Tetragonal TaCu from first principles

TaCu was built from TiCu (R-3m; itself made from Ti by substitution) by replacing Ti by Nb, then replacing Nb by Ta, then relaxing it anew from a structure of space group P4/nmm.

How was it computed?
r2SCAN: meta-GGA DFT (VASP), gave the structure
PBE: plane-wave DFT (VASP), relaxed for itself
PET-OMat-S: machine-learned potential, relaxed for itself

Computing times, on virtual CPUs of a shared server
Method | k-points | One run
r2SCAN (VASP) | 12×12×6 | not given
r2SCAN (GPAW) | 12×12×6 | 98 s on 8 CPUs
PBE (VASP) | 12×12×6 | not given
MS2 (GPAW) | 12×12×6 | 3.1 min on 4 CPUs
PET-OMat-S | n/a | under 1 s on 1 CPU
One run is the wall time to compute the 4-atom cell from scratch, at fixed geometry with those k-points, plus any analysis of its bands, orbitals and charges, which differs between methods.

A machine-learned potential finds that this structure, once disturbed, distorts and gains at least 35 meV per atom. The density of states is a broadened average over interpolated bands, and can be 20% or more from the value at the Fermi level itself. The Fermi velocity is from interpolated bands, which at times puts it 10 to 20% too low.

Where are the atoms?
The crystal is tetragonal (P4/nmm). Its primitive cell in POSCAR format:
TaCu
1.0
3.2337 0 0
0 3.2337 0
0 0 5.7565
Ta Cu
2 2
Direct
0 0.5 0.3577
0.5 0 0.6423
0 0.5 0.8934
0.5 0 0.1066

What does the calculation predict?
Property | Method and value
Formation energy (eV/atom) | r2SCAN gives 0.157, PBE gives 0.147, PET-OMat-S gives 0.129
Volume per atom (Å³) | r2SCAN gives 15.05, PBE gives 15.41, PET-OMat-S gives 15.34
Density of states at E_F (states/eV per atom) | r2SCAN gives 0.88, PBE gives 0.94
Highest phonon at Γ (cm⁻¹) | PBE gives 194, PET-OMat-S gives 198
Mean Fermi velocity (10⁵ m/s) | r2SCAN gives 3.3, PBE gives 3.2

It has no band gap in r2SCAN, and the states at the Fermi level are mainly Ta d. The force field ADP has no result, as it relaxes the crystal to another structure.

What is known of its stability?
At 0 K, PBE finds it unstable against strain. In r2SCAN it is unstable against its elements.